Relaxed structures: TiTaSi2

The amount of Zr in TiTaSi2 was varied, by putting it in place of one Ta atom in cells of 28 and 16 atoms. In each cell the atoms and the lattice relaxed.

TiTaSi2 (R-3m), relaxed in r2SCAN (VASP):
{"group": "R-3m", "cell": {"a": 3.599, "c": 17.825}, "sites": [["Si", "6c", 0, 0, 0.2485], ["Ta", "3a", 0, 0, 0], ["Ti", "3b", 0, 0, 0.5]]}

Zr substituting for Ta in TiTaSi2 (R-3m), 14.3% Zr, relaxed in r2SCAN (VASP):
{"group": "R-3", "cell": {"a": 9.558, "c": 17.866}, "sites": [["Si", "6c", 0, 0, 0.2493], ["Si", "18f", 0.0452, 0.2376, 0.4185], ["Si", "18f", 0.0529, 0.2476, 0.9139], ["Ta", "18f", 0.0444, 0.2359, 0.6658], ["Ti", "3b", 0, 0, 0.5], ["Ti", "18f", 0.0531, 0.2371, 0.1659], ["Zr", "3a", 0, 0, 0]]}

Zr substituting for Ta in TiTaSi2 (R-3m), 14.3% Zr, relaxed in PBE (VASP):
{"group": "R-3", "cell": {"a": 9.57, "c": 17.918}, "sites": [["Si", "6c", 0, 0, 0.2488], ["Si", "18f", 0.0458, 0.8076, 0.4189], ["Si", "18f", 0.0526, 0.8052, 0.9137], ["Ta", "18f", 0.0448, 0.8091, 0.6657], ["Ti", "3b", 0, 0, 0.5], ["Ti", "18f", 0.0525, 0.8156, 0.1655], ["Zr", "3a", 0, 0, 0]]}

Zr substituting for Ta in TiTaSi2 (R-3m), 25% Zr, relaxed in r2SCAN (VASP):
{"group": "R-3m", "cell": {"a": 7.271, "c": 17.813}, "sites": [["Si", "6c", 0, 0, 0.2487], ["Si", "18h", 0.0067, 0.5033, 0.2471], ["Ta", "9e", 0, 0.5, 0], ["Ti", "3b", 0, 0, 0.5], ["Ti", "9d", 0, 0.5, 0.5], ["Zr", "3a", 0, 0, 0]]}

Zr substituting for Ta in TiTaSi2 (R-3m), 25% Zr, relaxed in PBE (VASP):
{"group": "R-3m", "cell": {"a": 7.283, "c": 17.826}, "sites": [["Si", "6c", 0, 0, 0.2483], ["Si", "18h", 0.0063, 0.5031, 0.2468], ["Ta", "9e", 0, 0.5, 0], ["Ti", "3b", 0, 0, 0.5], ["Ti", "9d", 0, 0.5, 0.5], ["Zr", "3a", 0, 0, 0]]}
